Crystal record: Bi2TeS (R3m)

This crystal was modelled from Sc2TeS (R3m) by replacing Sc by Ga, then replacing Ga by Bi.

How was it computed?
PBEsol: plane-wave DFT (our DFT code), gave the structure
HSE06: hybrid DFT (our DFT code), relaxed for itself
PET-OMat-S: machine-learned potential, relaxed for itself
r2SCAN: meta-GGA DFT (our DFT code), relaxed for itself

Computing times, on virtual CPUs of a shared AMD EPYC server
Method | k-points | One run
PBEsol (our DFT code) | 11×11×11 | 80 s on 1 CPU
r2SCAN (our DFT code) | 11×11×11 | 53 s on 1 CPU
OFR2 (VASP) | 11×11×11 | not given
HSE06 (our DFT code) | 9×9×9 | 1.9 min on 8 CPUs
PET-OMat-S | n/a | under 1 s on 1 CPU
One run is the wall time to compute the 4-atom cell from scratch, at fixed geometry with those k-points, plus any analysis of its bands, orbitals and charges, which differs between methods.

A machine-learned potential finds that this structure, once disturbed, distorts and gains at least 79 meV per atom. The formation energy's elemental references include the S8 molecule. The Fermi velocity is from interpolated bands, which at times puts it 10 to 20% too low. HSE06 tends to make a metal's bands too wide and its moments too large, so a GGA is often nearer to measurement. The density of states is a broadened average over interpolated bands, and can be 20% or more from the value at the Fermi level itself.

What does the calculation predict?
Property | PBEsol | HSE06 | PET-OMat-S | r2SCAN
Formation energy (eV/atom) | −0.102 | 0.004 | −0.041 | −0.037
Volume per atom (Å³) | 27.58 | 28.19 | 29.08 | 28.81
Density of states at E_F (states/eV per atom) | 0.43 | 0.38 | n/a | 0.46
Highest phonon at Γ (cm⁻¹) | 154 | 140 | 149 | 137
Mean Fermi velocity (10⁵ m/s) | 7.2 | 7.8 | n/a | 6.8

It has no band gap in PBEsol, and the states at the Fermi level are mainly Bi p. It has none in HSE06 either.

What is known of its stability?
At 0 K, PBEsol finds a vibration that is very soft or unstable, though PBEsol in the program VASP finds no imaginary vibration at the zone centre.

Where are the atoms?
Trigonal, R3m (No. 160, hexagonal axes), with a = 3.916 Å, c = 24.924 Å
S 3a (0, 0, 0.3985)
Bi 3a (0, 0, 0.9917), 3a (0, 0, 0.8108)
Te 3a (0, 0, 0.5702)